EuPbSeTe (R3m)

The starting structure is that of PbTe (Fm-3m), with half of the Te replaced by Se and half of the Pb replaced by Eu in one ordered arrangement.

PBEsol: plane-wave DFT (VASP), gave the structure
SevenNet-0: machine-learned potential, relaxed for itself

Computing times, on virtual CPUs of a shared server
Method | k-points | One run
PBEsol (VASP) | 8×8×8 | 4.2 min on 16 CPUs
r2SCAN+rVV10 (VASP) | 8×8×8 | 25 min on 6 CPUs
SevenNet-0 | n/a | under 1 s on 1 CPU
One run is the wall time to compute the 4-atom cell from scratch, at fixed geometry with those k-points, plus any analysis of its bands, orbitals and charges, which differs between methods.

Spin-orbit coupling is left out of the properties listed below, though the crystal holds Pb and Te. PBEsol: Without U the 4f levels lie too near the Fermi level. The spins were started parallel, and another order may lie lower.

The crystal is trigonal (R3m). Its primitive cell in extended XYZ format, in Å:
4
Lattice="-2.2086 3.8254 0 2.2086 3.8254 0 0 -2.5503 -7.2643" pbc="T T T"
Se 0 2.55 -3.717
Te 0 5.101 -7.251
Eu 0 0 -5.283
Pb 0 5.101 -1.909

Eu has 3 Se at 2.99 and 3 Te at 3.22 Å.

At 0 K, SevenNet-0 finds no imaginary vibration in a supercell of 32 atoms.

Property | PBEsol | SevenNet-0
Band gap (eV) | 0.02 | n/a
Formation energy (eV/atom) | −1.135 | −1.176
Spin moment per atom (μB) | 1.75 | n/a
Volume per atom (Å³) | 30.69 | 32.87
Bulk modulus (GPa) | n/a | 39

The PBEsol gap is so narrow that the bands may be crossed or inverted.